Crystal record: Hf5ZrSi3 (Amm2)

Hf5ZrSi3 was built from Hf2Si (I4/mcm) by relaxing it anew from a structure of space group P-62m, then replacing 16.7% of the Hf by Zr in an ordered pattern.

How was it computed?
Structure relaxed by r2SCAN in our DFT code. Relaxed separately: PBEsol (our DFT code), the machine-learned potential PET-MAD-S 1.6 and TM (VASP).

Computing times, on virtual CPUs of a shared AMD EPYC server
Method | k-points | One run
r2SCAN (our DFT code) | 5×5×8 | 2 min on 1 CPU
PBEsol (our DFT code) | 5×5×8 | 70 s on 1 CPU
TM (VASP) | 5×5×8 | not given
PET-MAD-S 1.6 | n/a | under 1 s on 1 CPU
One run is the wall time to compute the 9-atom cell from scratch, at fixed geometry with those k-points, plus any analysis of its bands, orbitals and charges, which differs between methods.

TM is Tao and Mo's meta-GGA, which comes from an expansion of the density matrix. The density of states is a broadened average over interpolated bands, and can be 20% or more from the value at the Fermi level itself.

What does the calculation predict?
Property | r2SCAN | PBEsol | PET-MAD-S 1.6 | TM
Formation energy (eV/atom) | −0.738 | −0.744 | −0.718 | −0.802
Volume per atom (Å³) | 19.01 | 18.61 | 18.99 | 18.67
Bulk modulus (GPa) | 143 | 145 | 126 | n/a
Density of states within 0.4 eV of E_F (states/eV per atom) | 0.50 | 0.60 | n/a | 0.55
Shear modulus (GPa) | 90 | 87 | 74 | n/a
Debye temperature from elasticity (K) | 365 | 357 | 331 | n/a

It has no band gap in r2SCAN, and the states at the Fermi level are mainly Hf d.

What is known of its stability?
At 0 K, PBEsol finds no imaginary vibration at the zone centre. Its r2SCAN energy of mixing from Hf2Si and Zr2Si in the P-62m structure is −13 meV/atom.

Where are the atoms?
{"space_group": "Amm2 (No. 38)", "abc_angstrom": [3.732, 12.613, 7.27], "angles": [90, 90, 90], "sites": [["Si", "2a", 0, 0, 0.9985], ["Si", "4e", 0.5, 0.3323, 0.0005], ["Zr", "2a", 0, 0, 0.4053], ["Hf", "4d", 0, 0.2978, 0.2982], ["Hf", "2b", 0.5, 0, 0.744], ["Hf", "4e", 0.5, 0.1274, 0.1274]]}